Tetragonal BaCu2InSe4 from first principles

This crystal was built from BaCu2GaS4 (I-42m) by replacing Ga by In, then replacing S by Se.

Method
Structure relaxed by r2SCAN in the program VASP. Also run on that structure: the hybrid HSE06 (VASP). Relaxed separately: PBEsol (VASP) and the machine-learned potential MACE-MPA-0.

Computing times, on virtual CPUs of a shared AMD EPYC server
Method | k-points | One run
r2SCAN (VASP) | 8×8×8 | not given
r2SCAN (GPAW) | 8×8×8 | 4.7 min on 8 CPUs
PBEsol (VASP) | 8×8×8 | not given
HSE06 (VASP) | 6×6×6 | not given
MACE-MPA-0 | n/a | under 1 s on 1 CPU
One run is the wall time to compute the 8-atom cell from scratch, at fixed geometry with those k-points, plus any analysis of its bands, orbitals and charges, which differs between methods. HSE06 (VASP) takes its exact exchange from every second k-point along each axis.

HSE06 tends to make a metal's bands too wide and its moments too large, so a GGA is often nearer to measurement. The density of states is a broadened average over interpolated bands, and can be 20% or more from the value at the Fermi level itself.

Structure
The crystal is tetragonal (I-42m). Its primitive cell in POSCAR format:
BaCu2InSe4
1.0
-3.44 3.44 4.2969
3.44 -3.44 4.2969
3.44 3.44 -4.2969
Se Cu In Ba
4 2 1 1
Direct
0.5224 0.5224 0.4205
0.4776 0.8981 0
0.1019 0.1019 0.5795
0.8981 0.4776 0
0.75 0.25 0.5
0.25 0.75 0.5
0.5 0.5 0
0 0 0

Stability
At 0 K, MACE-MPA-0 finds no imaginary vibration in a supercell of 64 atoms.

Properties
Property | r2SCAN | HSE06 | PBEsol | MACE-MPA-0
Formation energy (eV/atom) | −0.862 | n/a | −0.693 | −0.714
Volume per atom (Å³) | 25.42 | n/a | 24.48 | 26.35
Bulk modulus (GPa) | n/a | n/a | n/a | 46
Density of states within 0.4 eV of E_F (states/eV per atom) | 0.32 | 0.25 | 0.31 | n/a

It has no band gap in r2SCAN, and the states at the Fermi level are mainly Cu d and Se p. It has none in HSE06 either.